Monoclinic CsHgBrICl from first principles

This crystal was derived from CsHgBrI2 (P21/m) by replacing 50% of the I by Cl in an ordered pattern.

r2SCAN: meta-GGA DFT (our DFT code), gave the structure
HSE06: hybrid DFT (our DFT code), at the r2SCAN geometry
PBEsol: plane-wave DFT (our DFT code), relaxed for itself

Computing times, on virtual CPUs of a shared AMD EPYC server
Method | k-points | One run
r2SCAN (our DFT code) | 3×4×3 | 77 s on 1 CPU
PBEsol (our DFT code) | 3×4×3 | 39 s on 1 CPU
LAK (VASP) | 3×4×3 | not given
DSH (VASP) | 2×2×2 | not given
HSE06 (our DFT code) | 2×2×2 | 62 s on 1 CPU
One run is the wall time to compute the 10-atom cell from scratch, at fixed geometry with those k-points, plus any analysis of its bands, orbitals and charges, which differs between methods. One run of DSH (VASP) leaves out the run for its permittivity.

The cell's proportions changed by 35% as it relaxed. Spin-orbit coupling is left out of the properties listed below, though the crystal holds Hg and I. The formation energy's elemental references include the Br2 molecule and the I2 molecule.

Monoclinic, P21/m (No. 11), with a = 7.936 Å, b = 6.648 Å, c = 8.830 Å, β = 111.9°
Br 2e (0.937, 1/4, 0.306)
Cl 2e (0.406, 1/4, 0.341)
I 2e (0.399, 1/4, 0.831)
Cs 2e (0.184, 3/4, 0.323)
Hg 2e (0.588, 1/4, 0.164)

Property | r2SCAN | HSE06 | PBEsol
Band gap (eV) | 2.51 | 3.18 | 2.01
Formation energy (eV/atom) | −1.268 | n/a | −1.145
Volume per atom (Å³) | 43.22 | n/a | 42.09
Bulk modulus (GPa) | n/a | n/a | 6
Harmonic-mean electron mass (m_e) | 0.573 | n/a | 0.581
Harmonic-mean hole mass (m_e) | 1.54 | n/a | 1.16

In r2SCAN the gap is indirect; the valence edge is mainly I p. The hybrid DSH in the program VASP disagrees on the band gap, giving 4.75 eV. OptB88-vdW in the program VASP has no result, as its relaxation didn't settle in 14 steps. r2SCAN+D3(BJ) in our DFT code has no result, as its relaxation didn't settle in 14 steps.

At 0 K, r2SCAN finds a vibration that is very soft or unstable.